Crystal record: Be2PI (R3m)

The starting structure is that of BeTe (F-43m), with Te replaced by equal parts of P and I in one ordered arrangement.

Method
Quantum ESPRESSO relaxed the cell in PBE+D3(BJ), with GBRV 1.5 ultrasoft PBE pseudopotentials, cutoffs of 40 Ry for the orbitals and 320 Ry for the density, and Gaussian smearing of 0.02 eV. That geometry also served for G0W0@PBE (VASP). A copy was also relaxed with the machine-learned potential PET-MAD-S 1.6+D3(BJ).

Computing times, on virtual CPUs of a shared Intel Xeon (Granite Rapids) server
Method | k-points | One run
PBE+D3(BJ) (Quantum ESPRESSO) | 9×9×9 | not given
r2SCAN+D3(BJ) (GPAW) | 9×9×9 | 3.8 min on 4 CPUs
HSE06@PBE (GPAW) | 5×5×5 | 2.7 min on 2 CPUs
G0W0@PBE (VASP) | 4×4×4 | not given
PET-MAD-S 1.6+D3(BJ) | n/a | under 1 s on 1 CPU
One run is the wall time to compute the 4-atom cell from scratch, at fixed geometry with those k-points, plus any analysis of its bands, orbitals and charges, which differs between methods.

The G0W0@PBE gap is rough, as its k-mesh is coarse. Spin-orbit coupling is left out of the properties listed below, though the crystal holds I. The formation energy's elemental references include the I2 molecule and orthorhombic P.

Structure
The crystal is trigonal (R3m). Its primitive cell in fractional coordinates:
a, b, c = 3.698, 3.698, 6.97 Å; α, β, γ = 90°, 105.38°, 120°
Be 0.0532 0.0266 0.0799
Be 0.929 0.4645 0.3935
P 0.258 0.129 0.387
I 0.2597 0.6299 0.8896

Stability
At 0 K, PBE+D3(BJ) finds no imaginary vibration at the zone centre.

Properties
Property | Method and value
Band gap (eV) | PBE+D3(BJ) gives 1.15, G0W0@PBE gives 2.08
Formation energy (eV/atom) | PBE+D3(BJ) gives −0.263, PET-MAD-S 1.6+D3(BJ) gives −0.348
Volume per atom (Å³) | PBE+D3(BJ) gives 19.64, PET-MAD-S 1.6+D3(BJ) gives 20.06
Bulk modulus (GPa) | PBE+D3(BJ) gives 41, PET-MAD-S 1.6+D3(BJ) gives 39
Harmonic-mean electron mass (m_e) | PBE+D3(BJ) gives 0.389
Harmonic-mean hole mass (m_e) | PBE+D3(BJ) gives 0.48

In PBE+D3(BJ) the gap is indirect; the valence edge is mainly P p.